Relaxed structures: Hf2Ti2NbN5

Biaxial strain was applied to Hf2Ti2NbN5 in the (0001) plane. Positive strain is tensile. Indices refer to the conventional cell of the ordered crystal (R-3m). The atoms and the rest of the lattice relaxed, so that the only stress is the imposed one.

Hf2Ti2NbN5 (R-3m), relaxed in PBEsol:
{"group": "R-3m", "cell": {"a": 3.093, "c": 37.724}, "sites": [["Hf", "6c", 0, 0, 0.0978], ["N", "3a", 0, 0, 0], ["N", "6c", 0, 0, 0.2017], ["N", "6c", 0, 0, 0.3966], ["Nb", "3b", 0, 0, 0.5], ["Ti", "6c", 0, 0, 0.303]]}

Hf2Ti2NbN5 (R-3m), relaxed in HSE06:
{"group": "R-3m", "cell": {"a": 3.107, "c": 37.703}, "sites": [["Hf", "6c", 0, 0, 0.0981], ["N", "3a", 0, 0, 0], ["N", "6c", 0, 0, 0.2021], ["N", "6c", 0, 0, 0.3967], ["Nb", "3b", 0, 0, 0.5], ["Ti", "6c", 0, 0, 0.3034]]}

Hf2Ti2NbN5 (R-3m), relaxed in HISS:
{"group": "R-3m", "cell": {"a": 3.1, "c": 37.585}, "sites": [["Hf", "6c", 0, 0, 0.0981], ["N", "3a", 0, 0, 0], ["N", "6c", 0, 0, 0.2024], ["N", "6c", 0, 0, 0.3968], ["Nb", "3b", 0, 0, 0.5], ["Ti", "6c", 0, 0, 0.3036]]}

Hf2Ti2NbN5 (R-3m), -1.2% biaxial strain in the (0001) plane, relaxed in r2SCAN:
{"group": "R-3m", "cell": {"a": 3.079, "c": 38.32}, "sites": [["Hf", "6c", 0, 0, 0.0977], ["N", "3a", 0, 0, 0], ["N", "6c", 0, 0, 0.2023], ["N", "6c", 0, 0, 0.3967], ["Nb", "3b", 0, 0, 0.5], ["Ti", "6c", 0, 0, 0.303]]}

Hf2Ti2NbN5 (R-3m), -1.2% biaxial strain in the (0001) plane, relaxed in PBEsol:
{"group": "R-3m", "cell": {"a": 3.056, "c": 38.102}, "sites": [["Hf", "6c", 0, 0, 0.0976], ["N", "3a", 0, 0, 0], ["N", "6c", 0, 0, 0.2016], ["N", "6c", 0, 0, 0.3963], ["Nb", "3b", 0, 0, 0.5], ["Ti", "6c", 0, 0, 0.3027]]}

Hf2Ti2NbN5 (R-3m), -1.2% biaxial strain in the (0001) plane, relaxed in HSE06:
{"group": "R-3m", "cell": {"a": 3.069, "c": 38.071}, "sites": [["Hf", "6c", 0, 0, 0.0979], ["N", "3a", 0, 0, 0], ["N", "6c", 0, 0, 0.2021], ["N", "6c", 0, 0, 0.3964], ["Nb", "3b", 0, 0, 0.5], ["Ti", "6c", 0, 0, 0.3032]]}

Hf2Ti2NbN5 (R-3m), +1.2% biaxial strain in the (0001) plane, relaxed in r2SCAN:
{"group": "R-3m", "cell": {"a": 3.154, "c": 37.607}, "sites": [["Hf", "6c", 0, 0, 0.0981], ["N", "3a", 0, 0, 0], ["N", "6c", 0, 0, 0.2023], ["N", "6c", 0, 0, 0.3974], ["Nb", "3b", 0, 0, 0.5], ["Ti", "6c", 0, 0, 0.3035]]}

Hf2Ti2NbN5 (R-3m), +1.2% biaxial strain in the (0001) plane, relaxed in PBEsol:
{"group": "R-3m", "cell": {"a": 3.131, "c": 37.359}, "sites": [["Hf", "6c", 0, 0, 0.098], ["N", "3a", 0, 0, 0], ["N", "6c", 0, 0, 0.2017], ["N", "6c", 0, 0, 0.3969], ["Nb", "3b", 0, 0, 0.5], ["Ti", "6c", 0, 0, 0.3032]]}

Hf2Ti2NbN5 (R-3m), +1.2% biaxial strain in the (0001) plane, relaxed in HSE06:
{"group": "R-3m", "cell": {"a": 3.144, "c": 37.354}, "sites": [["Hf", "6c", 0, 0, 0.0983], ["N", "3a", 0, 0, 0], ["N", "6c", 0, 0, 0.2021], ["N", "6c", 0, 0, 0.3971], ["Nb", "3b", 0, 0, 0.5], ["Ti", "6c", 0, 0, 0.3037]]}

Hf2Ti2NbN5 (R-3m), +2.4% biaxial strain in the (0001) plane, relaxed in r2SCAN:
{"group": "R-3m", "cell": {"a": 3.191, "c": 37.258}, "sites": [["Hf", "6c", 0, 0, 0.0982], ["N", "3a", 0, 0, 0], ["N", "6c", 0, 0, 0.2023], ["N", "6c", 0, 0, 0.3977], ["Nb", "3b", 0, 0, 0.5], ["Ti", "6c", 0, 0, 0.3038]]}

Hf2Ti2NbN5 (R-3m), +2.4% biaxial strain in the (0001) plane, relaxed in PBEsol:
{"group": "R-3m", "cell": {"a": 3.168, "c": 36.991}, "sites": [["Hf", "6c", 0, 0, 0.0981], ["N", "3a", 0, 0, 0], ["N", "6c", 0, 0, 0.2016], ["N", "6c", 0, 0, 0.3972], ["Nb", "3b", 0, 0, 0.5], ["Ti", "6c", 0, 0, 0.3034]]}

Hf2Ti2NbN5 (R-3m), +2.4% biaxial strain in the (0001) plane, relaxed in HSE06:
{"group": "R-3m", "cell": {"a": 3.181, "c": 37.03}, "sites": [["Hf", "6c", 0, 0, 0.0984], ["N", "3a", 0, 0, 0], ["N", "6c", 0, 0, 0.2022], ["N", "6c", 0, 0, 0.3975], ["Nb", "3b", 0, 0, 0.5], ["Ti", "6c", 0, 0, 0.3041]]}

Hf2Ti2NbN5 (R-3m), +2.4% biaxial strain in the (0001) plane, relaxed in HISS:
{"group": "R-3m", "cell": {"a": 3.175, "c": 36.946}, "sites": [["Hf", "6c", 0, 0, 0.0984], ["N", "3a", 0, 0, 0], ["N", "6c", 0, 0, 0.2026], ["N", "6c", 0, 0, 0.3977], ["Nb", "3b", 0, 0, 0.5], ["Ti", "6c", 0, 0, 0.3045]]}

Hf2Ti2NbN5 (R-3m), +2.4% biaxial strain in the (0001) plane, other dimensions held, relaxed in r2SCAN:
{"group": "R-3m", "cell": {"a": 3.191, "c": 37.959}, "sites": [["Hf", "6c", 0, 0, 0.0982], ["N", "3a", 0, 0, 0], ["N", "6c", 0, 0, 0.2025], ["N", "6c", 0, 0, 0.3978], ["Nb", "3b", 0, 0, 0.5], ["Ti", "6c", 0, 0, 0.3037]]}

Hf2Ti2NbN5 (R-3m), +2.4% biaxial strain in the (0001) plane, other dimensions held, relaxed in PBEsol:
{"group": "R-3m", "cell": {"a": 3.168, "c": 37.725}, "sites": [["Hf", "6c", 0, 0, 0.0981], ["N", "3a", 0, 0, 0], ["N", "6c", 0, 0, 0.2017], ["N", "6c", 0, 0, 0.3973], ["Nb", "3b", 0, 0, 0.5], ["Ti", "6c", 0, 0, 0.3033]]}

Hf2Ti2NbN5 (R-3m), +2.4% biaxial strain in the (0001) plane, other dimensions held, relaxed in HSE06:
{"group": "R-3m", "cell": {"a": 3.181, "c": 37.709}, "sites": [["Hf", "6c", 0, 0, 0.0984], ["N", "3a", 0, 0, 0], ["N", "6c", 0, 0, 0.2024], ["N", "6c", 0, 0, 0.3976], ["Nb", "3b", 0, 0, 0.5], ["Ti", "6c", 0, 0, 0.3041]]}
